Relaxed structures: Te2PtS6

In Te2PtS6, a fraction x of the Te atoms was replaced by Se. Every composition used one cell of 9 atoms with 2 of these sites, and the atoms and the lattice relaxed.

Te2PtS6 (C2/m), relaxed in r2SCAN+D3(BJ) (our DFT code):
{"group": "C2/m", "cell": {"a": 11.62, "b": 3.611, "c": 11.016, "beta": 112.15}, "sites": [["Pt", "2a", 0, 0, 0], ["S", "4i", 0.0386, 0, 0.8042], ["S", "4i", 0.1416, 0.5, 0.0894], ["S", "4i", 0.1969, 0.5, 0.6351], ["Te", "4i", 0.1361, 0.5, 0.3187]]}

Te2PtS6 (C2/m), relaxed in rVV10 (our DFT code):
{"group": "C2/m", "cell": {"a": 11.523, "b": 3.719, "c": 10.96, "beta": 113.22}, "sites": [["Pt", "2a", 0, 0, 0], ["S", "4i", 0.0306, 0, 0.7941], ["S", "4i", 0.1483, 0.5, 0.0844], ["S", "4i", 0.1708, 0.5, 0.6138], ["Te", "4i", 0.1518, 0.5, 0.3259]]}

Te2PtS6 (C2/m), relaxed in HSE06+D3(BJ) (our DFT code):
{"group": "C2/m", "cell": {"a": 11.248, "b": 3.566, "c": 10.772, "beta": 110.68}, "sites": [["Pt", "2a", 0, 0, 0], ["S", "4i", 0.0438, 0, 0.8031], ["S", "4i", 0.1428, 0.5, 0.0899], ["S", "4i", 0.1993, 0.5, 0.6365], ["Te", "4i", 0.1315, 0.5, 0.319]]}

Te2PtS6 (C2/m), relaxed in rev-vdW-DF2 (CP2K):
{"group": "C2/m", "cell": {"a": 11.484, "b": 3.69, "c": 10.808, "beta": 113.21}, "sites": [["Pt", "2a", 0, 0, 0], ["S", "4i", 0.0306, 0, 0.7936], ["S", "4i", 0.148, 0.5, 0.0803], ["S", "4i", 0.1659, 0.5, 0.6101], ["Te", "4i", 0.1533, 0.5, 0.3276]]}

TeSePtS6 (Cm), unstable to distortion according to a learned potential, relaxed in r2SCAN+D3(BJ) (our DFT code):
{"group": "Cm", "cell": {"a": 11.687, "b": 3.589, "c": 10.453, "beta": 114.77}, "sites": [["Pt", "2a", 0.4989, 0.5, 0.9943], ["S", "2a", 0.0102, 0, 0.7725], ["S", "2a", 0.1482, 0.5, 0.08], ["S", "2a", 0.1801, 0.5, 0.623], ["S", "2a", 0.3347, 0, 0.4019], ["S", "2a", 0.352, 0, 0.9091], ["S", "2a", 0.4766, 0.5, 0.2098], ["Se", "2a", 0.3398, 0, 0.676], ["Te", "2a", 0.1596, 0.5, 0.3334]]}

TeSePtS6 (Cm), unstable to distortion according to a learned potential, relaxed in rVV10 (our DFT code):
{"group": "Cm", "cell": {"a": 11.645, "b": 3.678, "c": 10.412, "beta": 113.78}, "sites": [["Pt", "2a", 0.0021, 0, 0.0055], ["S", "2a", 0.0196, 0, 0.7806], ["S", "2a", 0.1518, 0.5, 0.0831], ["S", "2a", 0.1525, 0.5, 0.584], ["S", "2a", 0.3315, 0, 0.3912], ["S", "2a", 0.3503, 0, 0.9295], ["S", "2a", 0.4936, 0.5, 0.2335], ["Se", "2a", 0.1636, 0.5, 0.3285], ["Te", "2a", 0.3349, 0, 0.6641]]}

TeSePtS6 (Cm), unstable to distortion according to a learned potential, relaxed in HSE06+D3(BJ) (our DFT code):
{"group": "Cm", "cell": {"a": 11.315, "b": 3.535, "c": 10.375, "beta": 113.84}, "sites": [["Pt", "2a", 0.4993, 0.5, 0.9942], ["S", "2a", 0.0162, 0, 0.7752], ["S", "2a", 0.1502, 0.5, 0.0835], ["S", "2a", 0.1837, 0.5, 0.6305], ["S", "2a", 0.3313, 0, 0.3944], ["S", "2a", 0.3502, 0, 0.9058], ["S", "2a", 0.4705, 0.5, 0.2059], ["Se", "2a", 0.3429, 0, 0.6796], ["Te", "2a", 0.1556, 0.5, 0.331]]}

TeSePtS6 (Cm), unstable to distortion according to a learned potential, relaxed in rev-vdW-DF2 (CP2K):
{"group": "Cm", "cell": {"a": 11.62, "b": 3.638, "c": 10.263, "beta": 113.81}, "sites": [["Pt", "2a", 0.4969, 0.5, 0.9935], ["S", "2a", 0.0048, 0, 0.7647], ["S", "2a", 0.1478, 0.5, 0.065], ["S", "2a", 0.1679, 0.5, 0.6092], ["S", "2a", 0.3477, 0, 0.9195], ["S", "2a", 0.3521, 0, 0.4211], ["S", "2a", 0.4802, 0.5, 0.2197], ["Se", "2a", 0.3362, 0, 0.6709], ["Te", "2a", 0.1664, 0.5, 0.3365]]}

Se2PtS6 (C2/m), unstable to distortion according to a learned potential, relaxed in r2SCAN+D3(BJ) (our DFT code):
{"group": "C2/m", "cell": {"a": 11.773, "b": 3.531, "c": 9.984, "beta": 115.68}, "sites": [["Pt", "2a", 0, 0, 0], ["S", "4i", 0.0001, 0, 0.7619], ["S", "4i", 0.1511, 0.5, 0.0781], ["S", "4i", 0.1642, 0.5, 0.5906], ["Se", "4i", 0.1689, 0.5, 0.336]]}

Se2PtS6 (C2/m), unstable to distortion according to a learned potential, relaxed in rVV10 (our DFT code):
{"group": "C2/m", "cell": {"a": 11.671, "b": 3.61, "c": 10.1, "beta": 114.23}, "sites": [["Pt", "2a", 0, 0, 0], ["S", "4i", 0.0027, 0, 0.7617], ["S", "4i", 0.153, 0.5, 0.0753], ["S", "4i", 0.1602, 0.5, 0.5897], ["Se", "4i", 0.1689, 0.5, 0.3359]]}

Se2PtS6 (C2/m), unstable to distortion according to a learned potential, relaxed in HSE06+D3(BJ) (our DFT code):
{"group": "C2/m", "cell": {"a": 11.465, "b": 3.483, "c": 9.812, "beta": 115.43}, "sites": [["Pt", "2a", 0, 0, 0], ["S", "4i", 0.0021, 0, 0.7605], ["S", "4i", 0.1542, 0.5, 0.08], ["S", "4i", 0.1635, 0.5, 0.5921], ["Se", "4i", 0.1689, 0.5, 0.3353]]}

Se2PtS6 (C2/m), unstable to distortion according to a learned potential, relaxed in rev-vdW-DF2 (CP2K):
{"group": "C2/m", "cell": {"a": 11.652, "b": 3.562, "c": 9.972, "beta": 114.7}, "sites": [["Pt", "2a", 0, 0, 0], ["S", "4i", 0.0026, 0, 0.7613], ["S", "4i", 0.1528, 0.5, 0.0742], ["S", "4i", 0.1599, 0.5, 0.5898], ["Se", "4i", 0.1689, 0.5, 0.3363]]}
